Relaxed structures: Ti5Te

In Ti5Te at 8 GPa, every Ti atom was replaced by Cr or Zr. Each began in the structure of Ti5Te, and the atoms and the lattice relaxed at 8 GPa within its symmetry.

Ti5Te (Cmmm), at 8 GPa, relaxed in PBEsol (our DFT code):
{"group": "Cmmm", "cell": {"a": 4.281, "b": 12.547, "c": 3.584}, "sites": [["Te", "2c", 0, 0.5, 0.5], ["Ti", "2a", 0, 0, 0], ["Ti", "4i", 0, 0.3244, 0], ["Ti", "4j", 0, 0.1653, 0.5]]}

Ti5Te (Cmmm), at 8 GPa, relaxed in optB88-vdW (VASP):
{"group": "Cmmm", "cell": {"a": 4.327, "b": 12.659, "c": 3.617}, "sites": [["Te", "2c", 0, 0.5, 0.5], ["Ti", "2a", 0, 0, 0], ["Ti", "4i", 0, 0.3231, 0], ["Ti", "4j", 0, 0.1664, 0.5]]}

Cr5Te (Cmmm), at 8 GPa, relaxed in PBEsol (our DFT code):
{"group": "Cmmm", "cell": {"a": 4.04, "b": 12.191, "c": 2.963}, "sites": [["Cr", "2a", 0, 0, 0], ["Cr", "4i", 0, 0.3245, 0], ["Cr", "4j", 0, 0.172, 0.5], ["Te", "2c", 0, 0.5, 0.5]]}

Cr5Te (Cmmm), at 8 GPa, relaxed in optB88-vdW (VASP):
{"group": "Cmmm", "cell": {"a": 4.098, "b": 12.264, "c": 2.999}, "sites": [["Cr", "2a", 0, 0, 0], ["Cr", "4i", 0, 0.3227, 0], ["Cr", "4j", 0, 0.1726, 0.5], ["Te", "2c", 0, 0.5, 0.5]]}

Cr5Te (Cmmm), at 8 GPa, relaxed in r2SCAN (our DFT code):
{"group": "Cmmm", "cell": {"a": 4.063, "b": 12.203, "c": 2.984}, "sites": [["Cr", "2a", 0, 0, 0], ["Cr", "4i", 0, 0.3239, 0], ["Cr", "4j", 0, 0.1706, 0.5], ["Te", "2c", 0, 0.5, 0.5]]}

Cr5Te (Cmmm), at 8 GPa, relaxed in rMS-RPBEl (VASP):
{"group": "Cmmm", "cell": {"a": 4.067, "b": 12.197, "c": 2.972}, "sites": [["Cr", "2a", 0, 0, 0], ["Cr", "4i", 0, 0.323, 0], ["Cr", "4j", 0, 0.1711, 0.5], ["Te", "2c", 0, 0.5, 0.5]]}

Cr5Te (Cmmm), at 8 GPa, relaxed in HSE06 (our DFT code):
{"group": "Cmmm", "cell": {"a": 4.041, "b": 12.151, "c": 2.954}, "sites": [["Cr", "2a", 0, 0, 0], ["Cr", "4i", 0, 0.3228, 0], ["Cr", "4j", 0, 0.1696, 0.5], ["Te", "2c", 0, 0.5, 0.5]]}

Zr5Te (Cmmm), at 8 GPa, relaxed in PBEsol (our DFT code):
{"group": "Cmmm", "cell": {"a": 4.681, "b": 13.8, "c": 3.75}, "sites": [["Te", "2c", 0, 0.5, 0.5], ["Zr", "2a", 0, 0, 0], ["Zr", "4i", 0, 0.3289, 0], ["Zr", "4j", 0, 0.163, 0.5]]}

Zr5Te (Cmmm), at 8 GPa, relaxed in optB88-vdW (VASP):
{"group": "Cmmm", "cell": {"a": 4.758, "b": 13.968, "c": 3.776}, "sites": [["Te", "2c", 0, 0.5, 0.5], ["Zr", "2a", 0, 0, 0], ["Zr", "4i", 0, 0.3282, 0], ["Zr", "4j", 0, 0.1638, 0.5]]}

Zr5Te (Cmmm), at 8 GPa, relaxed in r2SCAN (our DFT code):
{"group": "Cmmm", "cell": {"a": 4.767, "b": 13.862, "c": 3.811}, "sites": [["Te", "2c", 0, 0.5, 0.5], ["Zr", "2a", 0, 0, 0], ["Zr", "4i", 0, 0.3289, 0], ["Zr", "4j", 0, 0.1635, 0.5]]}

Zr5Te (Cmmm), at 8 GPa, relaxed in rMS-RPBEl (VASP):
{"group": "Cmmm", "cell": {"a": 4.722, "b": 13.873, "c": 3.817}, "sites": [["Te", "2c", 0, 0.5, 0.5], ["Zr", "2a", 0, 0, 0], ["Zr", "4i", 0, 0.3299, 0], ["Zr", "4j", 0, 0.1632, 0.5]]}

Zr5Te (Cmmm), at 8 GPa, relaxed in HSE06 (our DFT code):
{"group": "Cmmm", "cell": {"a": 4.757, "b": 13.801, "c": 3.816}, "sites": [["Te", "2c", 0, 0.5, 0.5], ["Zr", "2a", 0, 0, 0], ["Zr", "4i", 0, 0.3298, 0], ["Zr", "4j", 0, 0.1644, 0.5]]}

Zr5Te (Cmmm), at 8 GPa, relaxed in HISS (our DFT code):
{"group": "Cmmm", "cell": {"a": 4.739, "b": 13.802, "c": 3.868}, "sites": [["Te", "2c", 0, 0.5, 0.5], ["Zr", "2a", 0, 0, 0], ["Zr", "4i", 0, 0.3307, 0], ["Zr", "4j", 0, 0.1657, 0.5]]}
